Relaxed structures: Mn5CdSe

Biaxial strain was applied to Mn5CdSe in the (001) plane. Positive strain is tensile. Indices refer to the conventional cell of the ordered crystal (P4/mmm). The atoms and the rest of the lattice relaxed, so that the only stress is the imposed one.

Mn5CdSe (P4/mmm), -1.6% biaxial strain in the (001) plane, spin-polarized, relaxed in PBEsol (VASP):
{"group": "P4/mmm", "cell": {"a": 3.759, "c": 6.942}, "sites": [["Cd", "1c", 0.5, 0.5, 0], ["Mn", "1a", 0, 0, 0], ["Mn", "4i", 0, 0.5, 0.2777], ["Se", "1b", 0, 0, 0.5]]}

Mn5CdSe (P4/mmm), -0.8% biaxial strain in the (001) plane, spin-polarized, relaxed in PBEsol (VASP):
{"group": "P4/mmm", "cell": {"a": 3.79, "c": 6.879}, "sites": [["Cd", "1c", 0.5, 0.5, 0], ["Mn", "1a", 0, 0, 0], ["Mn", "4i", 0, 0.5, 0.2785], ["Se", "1b", 0, 0, 0.5]]}

Mn5CdSe (P4/mmm), +0.8% biaxial strain in the (001) plane, spin-polarized, relaxed in PBEsol (VASP):
{"group": "P4/mmm", "cell": {"a": 3.851, "c": 6.763}, "sites": [["Cd", "1c", 0.5, 0.5, 0], ["Mn", "1a", 0, 0, 0], ["Mn", "4i", 0, 0.5, 0.28], ["Se", "1b", 0, 0, 0.5]]}

Mn5CdSe (P4/mmm), +1.6% biaxial strain in the (001) plane, spin-polarized, relaxed in PBEsol (VASP):
{"group": "P4/mmm", "cell": {"a": 3.882, "c": 6.706}, "sites": [["Cd", "1c", 0.5, 0.5, 0], ["Mn", "1a", 0, 0, 0], ["Mn", "4i", 0, 0.5, 0.2806], ["Se", "1b", 0, 0, 0.5]]}

Mn5CdSe (P4/mmm), +1.6% biaxial strain in the (001) plane, other dimensions held, spin-polarized, relaxed in PBEsol (VASP):
{"group": "P4/mmm", "cell": {"a": 3.882, "c": 6.82}, "sites": [["Cd", "1c", 0.5, 0.5, 0], ["Mn", "1a", 0, 0, 0], ["Mn", "4i", 0, 0.5, 0.279], ["Se", "1b", 0, 0, 0.5]]}
